Relaxed structures: Cs2SiP2

In Cs2SiP2, a fraction x of the P atoms was replaced by As. Every composition used one cell of 10 atoms with 4 of these sites, and the atoms and the lattice relaxed.

Cs2SiP2 (Ibam), relaxed in PBEsol+D3(BJ) (VASP):
{"group": "Ibam", "cell": {"a": 7.167, "b": 13.786, "c": 6.081}, "sites": [["Cs", "8j", 0.1604, 0.3506, 0.5], ["P", "8j", 0.1587, 0.09, 0.5], ["Si", "4a", 0, 0, 0.25]]}

Cs2SiP2 (Ibam), relaxed in r2SCANh (our DFT code):
{"group": "Ibam", "cell": {"a": 7.541, "b": 14.282, "c": 6.184}, "sites": [["Cs", "8j", "1/6", 0.352, 0.5], ["P", "8j", 0.15, 0.0863, 0.5], ["Si", "4a", 0, 0, 0.25]]}

Cs2SiP2 (Ibam), relaxed in HSE06 (our DFT code):
{"group": "Ibam", "cell": {"a": 7.606, "b": 14.284, "c": 6.191}, "sites": [["Cs", "8j", 0.1713, 0.3534, 0.5], ["P", "8j", 0.1483, 0.0865, 0.5], ["Si", "4a", 0, 0, 0.25]]}

Cs4Si2AsP3 (Cm), relaxed in r2SCAN (our DFT code):
{"group": "Cm", "cell": {"a": 16.071, "b": 6.256, "c": 7.586, "beta": 116.56}, "sites": [["As", "2a", 0.0907, 0.5, 0.2444], ["Cs", "2a", 0.1459, 0, 0.4761], ["Cs", "2a", 0.1496, 0.5, 0.8142], ["Cs", "2a", 0.3481, 0, 0.1835], ["Cs", "2a", 0.3572, 0.5, 0.5234], ["P", "2a", 0.0849, 0, 0.929], ["P", "2a", 0.4118, 0.5, 0.0626], ["P", "2a", 0.4141, 0, 0.7716], ["Si", "4b", 0.4988, 0.2541, 0.9977]]}

Cs4Si2AsP3 (Cm), relaxed in r2SCANh (our DFT code):
{"group": "Cm", "cell": {"a": 16.052, "b": 6.245, "c": 7.577, "beta": 116.58}, "sites": [["As", "2a", 0.0904, 0.5, 0.2442], ["Cs", "2a", 0.146, 0, 0.476], ["Cs", "2a", 0.1496, 0.5, 0.8143], ["Cs", "2a", 0.3481, 0, 0.1833], ["Cs", "2a", 0.3571, 0.5, 0.5234], ["P", "2a", 0.0848, 0, 0.929], ["P", "2a", 0.412, 0.5, 0.0627], ["P", "2a", 0.4143, 0, 0.7716], ["Si", "4b", 0.4988, 0.254, 0.9977]]}

Cs4Si2AsP3 (Cm), relaxed in HSE06 (our DFT code):
{"group": "Cm", "cell": {"a": 16.131, "b": 6.255, "c": 7.641, "beta": 117.05}, "sites": [["As", "2a", 0.0907, 0.5, 0.2444], ["Cs", "2a", 0.145, 0, 0.4715], ["Cs", "2a", 0.1475, 0.5, 0.8174], ["Cs", "2a", 0.3496, 0, 0.1782], ["Cs", "2a", 0.358, 0.5, 0.5278], ["P", "2a", 0.085, 0, 0.9322], ["P", "2a", 0.4118, 0.5, 0.0599], ["P", "2a", 0.4144, 0, 0.7726], ["Si", "4b", 0.4989, 0.254, 0.9981]]}

Cs2SiAsP (Ima2), relaxed in r2SCAN (our DFT code):
{"group": "Ima2", "cell": {"a": 6.318, "b": 14.463, "c": 7.623}, "sites": [["As", "4b", 0.25, 0.0924, 0.0956], ["Cs", "4b", 0.25, 0.1443, 0.585], ["Cs", "4b", 0.25, 0.6495, 0.4187], ["P", "4b", 0.25, 0.5842, 0.8984], ["Si", "4a", 0, 0, 0.2523]]}

Cs2SiAsP (Ima2), relaxed in PBEsol+D3(BJ) (VASP):
{"group": "Ima2", "cell": {"a": 6.197, "b": 13.933, "c": 7.25}, "sites": [["As", "4b", 0.25, 0.0961, 0.088], ["Cs", "4b", 0.25, 0.1453, 0.5901], ["Cs", "4b", 0.25, 0.6505, 0.411], ["P", "4b", 0.25, 0.5884, 0.9073], ["Si", "4a", 0, 0, 0.2536]]}

Cs2SiAsP (Ima2), relaxed in r2SCANh (our DFT code):
{"group": "Ima2", "cell": {"a": 6.307, "b": 14.445, "c": 7.613}, "sites": [["As", "4b", 0.25, 0.0921, 0.0956], ["Cs", "4b", 0.25, 0.1444, 0.5848], ["Cs", "4b", 0.25, 0.6495, 0.4188], ["P", "4b", 0.25, 0.584, 0.8985], ["Si", "4a", 0, 0, 0.2523]]}

Cs4Si2As3P (Cm), relaxed in r2SCAN (our DFT code):
{"group": "Cm", "cell": {"a": 16.271, "b": 6.385, "c": 7.646, "beta": 116.74}, "sites": [["As", "2a", 0.092, 0.5, 0.2397], ["As", "2a", 0.4094, 0.5, 0.0696], ["As", "2a", 0.4115, 0, 0.7583], ["Cs", "2a", 0.1448, 0, 0.4767], ["Cs", "2a", 0.1475, 0.5, 0.81], ["Cs", "2a", 0.3493, 0, 0.1823], ["Cs", "2a", 0.357, 0.5, 0.5259], ["P", "2a", 0.086, 0, 0.9374], ["Si", "4b", 0.0013, 0.2458, 0.0001]]}

Cs4Si2As3P (Cm), relaxed in r2SCANh (our DFT code):
{"group": "Cm", "cell": {"a": 16.255, "b": 6.372, "c": 7.635, "beta": 116.76}, "sites": [["As", "2a", 0.0917, 0.5, 0.2395], ["As", "2a", 0.4096, 0.5, 0.0696], ["As", "2a", 0.4118, 0, 0.7584], ["Cs", "2a", 0.1448, 0, 0.4768], ["Cs", "2a", 0.1476, 0.5, 0.8103], ["Cs", "2a", 0.3494, 0, 0.1822], ["Cs", "2a", 0.3568, 0.5, 0.5259], ["P", "2a", 0.0858, 0, 0.9371], ["Si", "4b", 0.0013, 0.2458, 0.0001]]}

Cs4Si2As3P (Cm), relaxed in HSE06 (our DFT code):
{"group": "Cm", "cell": {"a": 16.332, "b": 6.387, "c": 7.7, "beta": 117.16}, "sites": [["As", "2a", 0.0918, 0.5, 0.239], ["As", "2a", 0.4092, 0.5, 0.0671], ["As", "2a", 0.4116, 0, 0.7592], ["Cs", "2a", 0.1441, 0, 0.4715], ["Cs", "2a", 0.1459, 0.5, 0.8138], ["Cs", "2a", 0.3511, 0, 0.1786], ["Cs", "2a", 0.3583, 0.5, 0.5301], ["P", "2a", 0.0858, 0, 0.9401], ["Si", "4b", 0.0011, 0.2458, 0.0003]]}

Cs2SiAs2 (Ibam), relaxed in r2SCAN (our DFT code):
{"group": "Ibam", "cell": {"a": 7.671, "b": 14.613, "c": 6.451}, "sites": [["As", "8j", 0.1533, 0.0902, 0.5], ["Cs", "8j", 0.1669, 0.3541, 0.5], ["Si", "4a", 0, 0, 0.25]]}

Cs2SiAs2 (Ibam), relaxed in PBEsol (our DFT code):
{"group": "Ibam", "cell": {"a": 7.531, "b": 14.4, "c": 6.399}, "sites": [["As", "8j", 0.156, 0.0925, 0.5], ["Cs", "8j", 0.1685, 0.3552, 0.5], ["Si", "4a", 0, 0, 0.25]]}

Cs2SiAs2 (Ibam), relaxed in r2SCANh (our DFT code):
{"group": "Ibam", "cell": {"a": 7.66, "b": 14.595, "c": 6.438}, "sites": [["As", "8j", 0.1534, 0.0899, 0.5], ["Cs", "8j", 0.167, 0.354, 0.5], ["Si", "4a", 0, 0, 0.25]]}

Cs2SiAs2 (Ibam), relaxed in HSE06 (our DFT code):
{"group": "Ibam", "cell": {"a": 7.726, "b": 14.614, "c": 6.455}, "sites": [["As", "8j", 0.1517, 0.0901, 0.5], ["Cs", "8j", 0.1713, 0.3554, 0.5], ["Si", "4a", 0, 0, 0.25]]}

Cs2SiAs2 (Ibam), relaxed in PBEsol+D3(BJ) (SIESTA):
{"group": "Ibam", "cell": {"a": 7.329, "b": 14.033, "c": 6.351}, "sites": [["As", "8j", 0.1605, 0.0961, 0.5], ["Cs", "8j", 0.16, 0.3546, 0.5], ["Si", "4a", 0, 0, 0.25]]}
